Relaxed structures: Pb2ZrTiO6

In Pb2ZrTiO6 at 5 GPa, every Pb atom was replaced by Mg or Sr. Each began in the structure of Pb2ZrTiO6, and the atoms and the lattice relaxed at 5 GPa within its symmetry.

Mg2ZrTiO6 (P4/mmm), at 5 GPa, relaxed in PBE (GPAW):
{"group": "P4/mmm", "cell": {"a": 5.548, "c": 3.958}, "sites": [["Mg", "2f", 0, 0.5, 0], ["O", "1a", 0, 0, 0], ["O", "1c", 0.5, 0.5, 0], ["O", "4k", 0.2425, 0.2425, 0.5], ["Ti", "1b", 0, 0, 0.5], ["Zr", "1d", 0.5, 0.5, 0.5]]}
